Li2NaTaSe2S2 (Fmm2)

Li2NaTaSe2S2 was built from Li2AgTaS4 (I-42m) by replacing 50% of the S by Se in an ordered pattern, then replacing Ag by Na.

Our DFT code relaxed the cell in HSE06, with our DFT code's soft PAW datasets, plane waves to 420 eV, Gaussian smearing of 0.02 eV. That geometry also served for G0W0@HSE06 (VASP). A copy was also relaxed with r2SCAN (our DFT code).

Computing times, on virtual CPUs of a shared Intel Xeon server
Method | k-points | One run
HSE06 (our DFT code) | 6×6×6 | 82 s on 6 CPUs
r2SCAN (our DFT code) | 6×6×6 | 2.5 min on 1 CPU
r2SCAN+SOC (our DFT code) | 6×6×6 | 2.5 min on 2 CPUs
r2SCAN0 (our DFT code) | 3×3×3 | 2.2 min on 1 CPU
G0W0@HSE06 (VASP) | 2×2×2 | not given
evGW@r2SCAN (VASP) | 2×2×2 | not given
G0W0+BSE (VASP) | 6×6×6 | not given
One run is the wall time to compute the 8-atom cell from scratch, at fixed geometry with those k-points, plus any analysis of its bands, orbitals and charges, which differs between methods. The time of a method with +BSE in its name includes its semilocal bands and screening, but not the run whose gap it borrows.

The cell's proportions changed by 26% as it relaxed. The G0W0@HSE06 gap is rough, as its basis and k-mesh aren't fully converged. The formation energy's elemental references include the S8 molecule.

The crystal is orthorhombic (Fmm2). Its primitive cell in POSCAR format:
Li2NaTaSe2S2
1.0
-3.1069 3.1069 5.1874
3.1069 -3.1069 5.1874
3.126 3.126 -5.1874
Li Se S Na Ta
2 2 2 1 1
Direct
0.2403 0.7403 0.5
0.7403 0.2403 0.5
0.1471 0.5901 0
0.5901 0.1471 0
0.4193 0.4193 0.5794
0.8399 0.8399 0.4206
0.0192 0.0192 0
0.504 0.504 0

Band gap (eV): HSE06 gives 3.19, G0W0@HSE06 gives 4.18, r2SCAN gives 2.65
Formation energy (eV/atom): HSE06 gives −1.203, r2SCAN gives −1.270
Volume per atom (Å³): HSE06 gives 25.19, r2SCAN gives 25.03
Harmonic-mean electron mass (m_e): HSE06 gives 0.951, r2SCAN gives 1.031

In HSE06 the gap is indirect. evGW@r2SCAN tends to overestimate gaps. The self-consistent evGW@r2SCAN in the program VASP gives a band gap of 4.64 eV. Excitons were added by the Bethe-Salpeter equation (G0W0+BSE, in VASP), on r2SCAN bands moved rigidly to the gap of G0W0@HSE06. In tests, such excitons' binding energies lay 10 to 90% above those of published calculations. The ions are held still. In a polar crystal their screening weakens the real binding, at times severalfold if it is well under 1 eV. The equation's k-mesh and limited bands can put its refractive index 5% off, or 10% near the absorption edge. Too narrow a borrowed gap puts the excitons too low by as much, and an index too high. In G0W0+BSE, the lowest direct exciton's binding energy is 1.23 eV, the lowest bright exciton's energy is 3.59 eV and the mean refractive index at 589 nm is 2.16. The binding energy counts from the smallest direct gap, and that exciton is dark or weak.

At 0 K, the machine-learned potential PET-MAD-S 1.6 finds no imaginary vibration in a supercell of 64 atoms.